Relaxed structures: Sc4RhPd2Ga

In Sc4RhPd2Ga, one Ga atom in 4 was replaced by Al or In. All runs used one cell of 32 atoms, in which the atoms and the lattice relaxed.

Sc4RhPd2Ga (R-3m), relaxed in HSE06:
{"group": "R-3m", "cell": {"a": 4.653, "c": 22.912}, "sites": [["Ga", "3b", 0, 0, 0.5], ["Pd", "6c", 0, 0, 0.2481], ["Rh", "3a", 0, 0, 0], ["Sc", "6c", 0, 0, 0.1206], ["Sc", "6c", 0, 0, 0.3719]]}

Al substituting for Ga in Sc4RhPd2Ga (R-3m), 1 in 4, relaxed in r2SCAN:
{"group": "R-3m", "cell": {"a": 9.314, "c": 22.83}, "sites": [["Al", "3b", 0, 0, 0.5], ["Ga", "9d", 0, 0.5, 0.5], ["Pd", "6c", 0, 0, 0.2477], ["Pd", "18h", 0.0074, 0.5037, 0.2461], ["Rh", "3a", 0, 0, 0], ["Rh", "9e", 0, 0.5, 0], ["Sc", "6c", 0, 0, 0.1203], ["Sc", "6c", 0, 0, 0.3708], ["Sc", "18h", 0.0018, 0.5009, 0.6282], ["Sc", "18h", 0.0029, 0.5015, 0.8797]]}

Al substituting for Ga in Sc4RhPd2Ga (R-3m), 1 in 4, relaxed in PBEsol:
{"group": "R-3m", "cell": {"a": 9.239, "c": 22.638}, "sites": [["Al", "3a", 0, 0, 0], ["Ga", "9e", 0, 0.5, 0], ["Pd", "6c", 0, 0, 0.2524], ["Pd", "18h", 0.0066, 0.5033, 0.7461], ["Rh", "3b", 0, 0, 0.5], ["Rh", "9d", 0, 0.5, 0.5], ["Sc", "6c", 0, 0, 0.1292], ["Sc", "6c", 0, 0, 0.3797], ["Sc", "18h", 0.0017, 0.5008, 0.1283], ["Sc", "18h", 0.0029, 0.5014, 0.3796]]}

Al substituting for Ga in Sc4RhPd2Ga (R-3m), 1 in 4, relaxed in r2SCAN+SOC:
{"group": "R-3m", "cell": {"a": 9.313, "c": 22.83}, "sites": [["Al", "3a", 0, 0, 0], ["Ga", "9e", 0, 0.5, 0], ["Pd", "6c", 0, 0, 0.2523], ["Pd", "18h", 0.0074, 0.5037, 0.7461], ["Rh", "3b", 0, 0, 0.5], ["Rh", "9d", 0, 0.5, 0.5], ["Sc", "6c", 0, 0, 0.1292], ["Sc", "6c", 0, 0, 0.3797], ["Sc", "18h", 0.0018, 0.5009, 0.1282], ["Sc", "18h", 0.0029, 0.5015, 0.3796]]}

Al substituting for Ga in Sc4RhPd2Ga (R-3m), 1 in 4, relaxed in HSE06:
{"group": "R-3m", "cell": {"a": 9.32, "c": 22.905}, "sites": [["Al", "3a", 0, 0, 0], ["Ga", "9e", 0, 0.5, 0], ["Pd", "6c", 0, 0, 0.252], ["Pd", "18h", 0.0061, 0.503, 0.7466], ["Rh", "3b", 0, 0, 0.5], ["Rh", "9d", 0, 0.5, 0.5], ["Sc", "6c", 0, 0, 0.1291], ["Sc", "6c", 0, 0, 0.3798], ["Sc", "18h", 0.0014, 0.5007, 0.1283], ["Sc", "18h", 0.0023, 0.5012, 0.3798]]}

In substituting for Ga in Sc4RhPd2Ga (R-3m), 1 in 4, relaxed in r2SCAN:
{"group": "R-3m", "cell": {"a": 9.342, "c": 22.898}, "sites": [["Ga", "9d", 0, 0.5, 0.5], ["In", "3b", 0, 0, 0.5], ["Pd", "6c", 0, 0, 0.2476], ["Pd", "18h", 0.0027, 0.5013, 0.247], ["Rh", "3a", 0, 0, 0], ["Rh", "9e", 0, 0.5, 0], ["Sc", "6c", 0, 0, 0.1205], ["Sc", "6c", 0, 0, 0.3691], ["Sc", "18h", 0.0031, 0.5015, 0.6283], ["Sc", "18h", 0.0069, 0.5035, 0.8806]]}

In substituting for Ga in Sc4RhPd2Ga (R-3m), 1 in 4, relaxed in PBEsol:
{"group": "R-3m", "cell": {"a": 9.266, "c": 22.702}, "sites": [["Ga", "9e", 0, 0.5, 0], ["In", "3a", 0, 0, 0], ["Pd", "6c", 0, 0, 0.2525], ["Pd", "18h", 0.0023, 0.5011, 0.7469], ["Rh", "3b", 0, 0, 0.5], ["Rh", "9d", 0, 0.5, 0.5], ["Sc", "6c", 0, 0, 0.1308], ["Sc", "6c", 0, 0, 0.3795], ["Sc", "18h", 0.0028, 0.5014, 0.1284], ["Sc", "18h", 0.0067, 0.5034, 0.3806]]}

In substituting for Ga in Sc4RhPd2Ga (R-3m), 1 in 4, relaxed in r2SCAN+SOC:
{"group": "R-3m", "cell": {"a": 9.341, "c": 22.899}, "sites": [["Ga", "9e", 0, 0.5, 0], ["In", "3a", 0, 0, 0], ["Pd", "6c", 0, 0, 0.2524], ["Pd", "18h", 0.0026, 0.5013, 0.7471], ["Rh", "3b", 0, 0, 0.5], ["Rh", "9d", 0, 0.5, 0.5], ["Sc", "6c", 0, 0, 0.1308], ["Sc", "6c", 0, 0, 0.3795], ["Sc", "18h", 0.003, 0.5015, 0.1283], ["Sc", "18h", 0.0069, 0.5035, 0.3806]]}

In substituting for Ga in Sc4RhPd2Ga (R-3m), 1 in 4, relaxed in HSE06:
{"group": "R-3m", "cell": {"a": 9.35, "c": 22.97}, "sites": [["Ga", "9e", 0, 0.5, 0], ["In", "3a", 0, 0, 0], ["Pd", "6c", 0, 0, 0.2522], ["Pd", "18h", 0.0029, 0.5014, 0.7472], ["Rh", "3b", 0, 0, 0.5], ["Rh", "9d", 0, 0.5, 0.5], ["Sc", "6c", 0, 0, 0.1309], ["Sc", "6c", 0, 0, 0.3797], ["Sc", "18h", 0.0031, 0.5016, 0.1284], ["Sc", "18h", 0.0067, 0.5033, 0.3809]]}
